Relaxed structures: MgHfIrAl

In MgHfIrAl, every Al atom was replaced by Ga, In or Tl. Each began in the structure of MgHfIrAl, and the atoms and the lattice relaxed within its symmetry.

MgHfIrAl (F-43m), relaxed in PBEsol+D3(BJ)-ATM (our DFT code):
{"group": "F-43m", "cell": {"a": 6.312}, "sites": [["Al", "4d", 0.25, 0.25, 0.75], ["Hf", "4c", 0.25, 0.25, 0.25], ["Ir", "4b", 0, 0, 0.5], ["Mg", "4a", 0, 0, 0]]}

MgHfIrAl (F-43m), relaxed in TM (VASP):
{"group": "F-43m", "cell": {"a": 6.359}, "sites": [["Al", "4d", 0.25, 0.25, 0.75], ["Hf", "4c", 0.25, 0.25, 0.25], ["Ir", "4b", 0, 0, 0.5], ["Mg", "4a", 0, 0, 0]]}

MgHfIrAl (F-43m), relaxed in rSCAN (GPAW):
{"group": "F-43m", "cell": {"a": 6.387}, "sites": [["Al", "4d", 0.25, 0.25, 0.75], ["Hf", "4c", 0.25, 0.25, 0.25], ["Ir", "4b", 0, 0, 0.5], ["Mg", "4a", 0, 0, 0]]}

MgHfIrGa (F-43m), relaxed in PBEsol+D3(BJ)-ATM (our DFT code):
{"group": "F-43m", "cell": {"a": 6.292}, "sites": [["Ga", "4d", 0.25, 0.25, 0.75], ["Hf", "4c", 0.25, 0.25, 0.25], ["Ir", "4b", 0, 0, 0.5], ["Mg", "4a", 0, 0, 0]]}

MgHfIrGa (F-43m), relaxed in rSCAN (GPAW):
{"group": "F-43m", "cell": {"a": 6.37}, "sites": [["Ga", "4d", 0.25, 0.25, 0.75], ["Hf", "4c", 0.25, 0.25, 0.25], ["Ir", "4b", 0, 0, 0.5], ["Mg", "4a", 0, 0, 0]]}

MgHfIrGa (F-43m), relaxed in LDA (SIESTA):
{"group": "F-43m", "cell": {"a": 6.287}, "sites": [["Ga", "4d", 0.25, 0.25, 0.75], ["Hf", "4c", 0.25, 0.25, 0.25], ["Ir", "4b", 0, 0, 0.5], ["Mg", "4a", 0, 0, 0]]}

MgHfIrIn (F-43m), relaxed in PBEsol+D3(BJ)-ATM (our DFT code):
{"group": "F-43m", "cell": {"a": 6.474}, "sites": [["Hf", "4c", 0.25, 0.25, 0.25], ["In", "4d", 0.25, 0.25, 0.75], ["Ir", "4b", 0, 0, 0.5], ["Mg", "4a", 0, 0, 0]]}

MgHfIrIn (F-43m), relaxed in TM (VASP):
{"group": "F-43m", "cell": {"a": 6.532}, "sites": [["Hf", "4c", 0.25, 0.25, 0.25], ["In", "4d", 0.25, 0.25, 0.75], ["Ir", "4b", 0, 0, 0.5], ["Mg", "4a", 0, 0, 0]]}

MgHfIrIn (F-43m), relaxed in rSCAN (GPAW):
{"group": "F-43m", "cell": {"a": 6.56}, "sites": [["Hf", "4c", 0.25, 0.25, 0.25], ["In", "4d", 0.25, 0.25, 0.75], ["Ir", "4b", 0, 0, 0.5], ["Mg", "4a", 0, 0, 0]]}

MgHfIrIn (F-43m), relaxed in LDA (SIESTA):
{"group": "F-43m", "cell": {"a": 6.471}, "sites": [["Hf", "4c", 0.25, 0.25, 0.25], ["In", "4d", 0.25, 0.25, 0.75], ["Ir", "4b", 0, 0, 0.5], ["Mg", "4a", 0, 0, 0]]}

MgHfIrTl (F-43m), relaxed in PBEsol (VASP):
{"group": "F-43m", "cell": {"a": 6.574}, "sites": [["Hf", "4c", 0.25, 0.25, 0.25], ["Ir", "4b", 0, 0, 0.5], ["Mg", "4a", 0, 0, 0], ["Tl", "4d", 0.25, 0.25, 0.75]]}

MgHfIrTl (F-43m), relaxed in PBEsol+D3(BJ)-ATM (our DFT code):
{"group": "F-43m", "cell": {"a": 6.519}, "sites": [["Hf", "4c", 0.25, 0.25, 0.25], ["Ir", "4b", 0, 0, 0.5], ["Mg", "4a", 0, 0, 0], ["Tl", "4d", 0.25, 0.25, 0.75]]}

MgHfIrTl (F-43m), relaxed in TM (VASP):
{"group": "F-43m", "cell": {"a": 6.577}, "sites": [["Hf", "4c", 0.25, 0.25, 0.25], ["Ir", "4b", 0, 0, 0.5], ["Mg", "4a", 0, 0, 0], ["Tl", "4d", 0.25, 0.25, 0.75]]}

MgHfIrTl (F-43m), relaxed in rSCAN (GPAW):
{"group": "F-43m", "cell": {"a": 6.607}, "sites": [["Hf", "4c", 0.25, 0.25, 0.25], ["Ir", "4b", 0, 0, 0.5], ["Mg", "4a", 0, 0, 0], ["Tl", "4d", 0.25, 0.25, 0.75]]}

MgHfIrTl (F-43m), relaxed in HSE06 (VASP):
{"group": "F-43m", "cell": {"a": 6.589}, "sites": [["Hf", "4c", 0.25, 0.25, 0.25], ["Ir", "4b", 0, 0, 0.5], ["Mg", "4a", 0, 0, 0], ["Tl", "4d", 0.25, 0.25, 0.75]]}

MgHfIrTl (F-43m), relaxed in LDA (SIESTA):
{"group": "F-43m", "cell": {"a": 6.52}, "sites": [["Hf", "4c", 0.25, 0.25, 0.25], ["Ir", "4b", 0, 0, 0.5], ["Mg", "4a", 0, 0, 0], ["Tl", "4d", 0.25, 0.25, 0.75]]}

MgHfIrTl (F-43m), held on the lattice of MgHfIrAl, relaxed in r2SCAN (our DFT code):
{"group": "F-43m", "cell": {"a": 6.388}, "sites": [["Hf", "4c", 0.25, 0.25, 0.25], ["Ir", "4b", 0, 0, 0.5], ["Mg", "4a", 0, 0, 0], ["Tl", "4d", 0.25, 0.25, 0.75]]}

MgHfIrTl (F-43m), held on the lattice of MgHfIrAl, relaxed in PBEsol (VASP):
{"group": "F-43m", "cell": {"a": 6.362}, "sites": [["Hf", "4c", 0.25, 0.25, 0.25], ["Ir", "4b", 0, 0, 0.5], ["Mg", "4a", 0, 0, 0], ["Tl", "4d", 0.25, 0.25, 0.75]]}

MgHfIrTl (F-43m), held on the lattice of MgHfIrAl, relaxed in PBEsol+D3(BJ)-ATM (our DFT code):
{"group": "F-43m", "cell": {"a": 6.312}, "sites": [["Hf", "4c", 0.25, 0.25, 0.25], ["Ir", "4b", 0, 0, 0.5], ["Mg", "4a", 0, 0, 0], ["Tl", "4d", 0.25, 0.25, 0.75]]}

MgHfIrTl (F-43m), held on the lattice of MgHfIrAl, relaxed in TM (VASP):
{"group": "F-43m", "cell": {"a": 6.359}, "sites": [["Hf", "4c", 0.25, 0.25, 0.25], ["Ir", "4b", 0, 0, 0.5], ["Mg", "4a", 0, 0, 0], ["Tl", "4d", 0.25, 0.25, 0.75]]}

MgHfIrTl (F-43m), held on the lattice of MgHfIrAl, relaxed in rSCAN (GPAW):
{"group": "F-43m", "cell": {"a": 6.387}, "sites": [["Hf", "4c", 0.25, 0.25, 0.25], ["Ir", "4b", 0, 0, 0.5], ["Mg", "4a", 0, 0, 0], ["Tl", "4d", 0.25, 0.25, 0.75]]}

MgHfIrTl (F-43m), held on the lattice of MgHfIrAl, relaxed in HSE06 (VASP):
{"group": "F-43m", "cell": {"a": 6.368}, "sites": [["Hf", "4c", 0.25, 0.25, 0.25], ["Ir", "4b", 0, 0, 0.5], ["Mg", "4a", 0, 0, 0], ["Tl", "4d", 0.25, 0.25, 0.75]]}

MgHfIrTl (F-43m), held on the lattice of MgHfIrAl, relaxed in LDA (SIESTA):
{"group": "F-43m", "cell": {"a": 6.304}, "sites": [["Hf", "4c", 0.25, 0.25, 0.25], ["Ir", "4b", 0, 0, 0.5], ["Mg", "4a", 0, 0, 0], ["Tl", "4d", 0.25, 0.25, 0.75]]}
